Relaxed structures: SnSSe

Sheets with different numbers of (0001) layers were taken from layered SnSSe, stacked as in the bulk. Each sheet stands free in vacuum, and its atoms and in-plane lattice relaxed.

SnSSe (P3m1), relaxed in LDA (VASP):
{"group": "P3m1", "cell": {"a": 3.723, "c": 17.418}, "sites": [["S", "1b", "1/3", "2/3", 0.4228], ["S", "1b", "1/3", "2/3", 0.7562], ["S", "1c", "2/3", "1/3", 0.9073], ["Se", "1b", "1/3", "2/3", 0.0825], ["Se", "1c", "2/3", "1/3", 0.2474], ["Se", "1c", "2/3", "1/3", 0.5811], ["Sn", "1a", 0, 0, 0.3393], ["Sn", "1a", 0, 0, 0.6729], ["Sn", "1a", 0, 0, 0.9904]]}

A sheet of SnSSe (P3m1), 1 layer, relaxed in LDA (VASP):
3
Lattice="3.7009 0 0 -1.8505 3.2051 0 0 0 16.0749" pbc="T T F"
Se 1.85 1.068 6.511
Sn 0 0 8.114
S 0 2.137 9.566

A sheet of SnSSe (P3m1), 2 layers, relaxed in LDA (VASP):
6
Lattice="3.713 0 0 -1.8565 3.2155 0 0 0 22.0396" pbc="T T F"
Se 1.856 1.072 6.607
Sn 0 0 8.205
S 0 2.144 9.661
Se 1.856 1.072 12.385
Sn 0 0 13.988
S 0 2.144 15.436

A sheet of SnSSe (P3m1), 3 layers, relaxed in LDA (VASP):
9
Lattice="3.7175 0 0 -1.8587 3.2194 0 0 0 27.9092" pbc="T T F"
Se 1.859 1.073 6.696
Sn 0 0 8.293
S 0 2.146 9.747
Se 1.859 1.073 12.486
Sn 0 0 14.088
S 0 2.146 15.539
S 1.859 1.073 18.157
Sn 0 0 19.608
Se 0 2.146 21.205

A sheet of SnSSe (P3m1), 5 layers, relaxed in PBE+D3(BJ) (GPAW):
15
Lattice="3.7452 0 0 -1.8726 3.2434 0 0 0 39.9274" pbc="T T F"
Se 1.873 1.081 6.559
Sn 0 0 8.175
S 0 2.162 9.635
Se 1.873 1.081 12.488
Sn 0 0 14.101
S 0 2.162 15.558
S 1.873 1.081 18.333
Sn 0 0 19.789
Se 0 2.162 21.406
Se 1.873 1.081 24.369
Sn 0 0 25.985
S 0 2.162 27.445
Se 1.873 1.081 30.298
Sn 0 0 31.913
S 0 2.162 33.374

A sheet of SnSSe (P3m1), 5 layers, relaxed in LDA (VASP):
15
Lattice="3.7183 0 0 -1.8591 3.2201 0 0 0 39.9274" pbc="T T F"
Se 1.859 1.073 6.833
Sn 0 0 8.43
S 0 2.147 9.884
Se 1.859 1.073 12.623
Sn 0 0 14.225
S 0 2.147 15.675
S 1.859 1.073 18.322
Sn 0 0 19.773
Se 0 2.147 21.377
Se 1.859 1.073 24.262
Sn 0 0 25.866
S 0 2.147 27.32
Se 1.859 1.073 30.063
Sn 0 0 31.665
S 0 2.147 33.111
